Sc4PdNi2Cu (R-3m)

The starting structure is a calculated one from the Alexandria database (agm004797485).

Method
Our DFT code relaxed the cell in r2SCAN, with our DFT code's soft PAW datasets, plane waves to 500 eV, Gaussian smearing of 0.1 eV. A copy was also relaxed with the hybrid HSE06 (our DFT code), PBEsol (our DFT code) and the machine-learned potential MACE-MPA-0.

Computing times, on virtual CPUs of a shared AMD EPYC server
Method | k-points | One run
r2SCAN (our DFT code) | 9×9×9 | 86 s on 1 CPU
PBEsol (our DFT code) | 9×9×9 | 51 s on 1 CPU
r2SCAN+rVV10 (our DFT code) | 9×9×9 | 52 s on 1 CPU
HSE06 (our DFT code) | 7×7×7 | 58 s on 8 CPUs
MACE-MPA-0 | n/a | under 1 s on 1 CPU
One run is the wall time to compute the 8-atom cell from scratch, at fixed geometry with those k-points, plus any analysis of its bands, orbitals and charges, which differs between methods.

The properties listed below are for a state with no moment on Ni. HSE06 tends to make a metal's bands too wide and its moments too large, so a GGA is often nearer to measurement. The density of states is a broadened average over interpolated bands, and can be 20% or more from the value at the Fermi level itself.

Structure
The crystal is trigonal, R-3m (No. 166, hexagonal axes), with a = 4.535 Å, c = 22.236 Å. Its sites are Sc 6c (0, 0, 0.1263), 6c (0, 0, 0.3764); Ni 6c (0, 0, 0.2507); Cu 3b (0, 0, 1/2); Pd 3a (0, 0, 0).

Stability
At 0 K, r2SCAN finds no imaginary vibration at the zone centre.

Properties
Formation energy (eV/atom): r2SCAN gives −0.540, HSE06 gives −0.580, PBEsol gives −0.535, MACE-MPA-0 gives −0.538
Volume per atom (Å³): r2SCAN gives 16.50, HSE06 gives 16.68, PBEsol gives 16.11, MACE-MPA-0 gives 16.89
Bulk modulus (GPa): HSE06 gives 108, PBEsol gives 115, MACE-MPA-0 gives 98
Density of states at E_F (states/eV per atom): r2SCAN gives 0.62, HSE06 gives 0.47, PBEsol gives 0.66
Shear modulus (GPa): HSE06 gives 48, PBEsol gives 47, MACE-MPA-0 gives 41
Debye temperature from elasticity (K): HSE06 gives 373, PBEsol gives 368, MACE-MPA-0 gives 348
Highest phonon at Γ (cm⁻¹): r2SCAN gives 259, HSE06 gives 259, PBEsol gives 257, MACE-MPA-0 gives 206

It has no band gap in r2SCAN. It has none in HSE06 either. GAM in the program VASP disagrees on the formation energy, giving −0.375 eV/atom.